Relaxed structures: BiSbSeTe2

In BiSbSeTe2, a fraction x of the Bi atoms was replaced by In. Every composition used one cell of 10 atoms with 2 of these sites, and the atoms and the lattice relaxed.

BiSbSeTe2 (Pm), relaxed in PBE (VASP):
{"group": "Pm", "cell": {"a": 7.452, "b": 4.305, "c": 10.793, "beta": 102.27}, "sites": [["Bi", "1a", 0.3799, 0, 0.1812], ["Bi", "1b", 0.1092, 0.5, 0.8249], ["Sb", "1a", 0.5943, 0, 0.7979], ["Sb", "1b", 0.9035, 0.5, 0.1863], ["Se", "1a", 0.0033, 0, 0.9985], ["Se", "1a", 0.2371, 0, 0.6757], ["Te", "1a", 0.7847, 0, 0.3431], ["Te", "1b", 0.2696, 0.5, 0.3569], ["Te", "1b", 0.5067, 0.5, 0.9967], ["Te", "1b", 0.7118, 0.5, 0.6388]]}
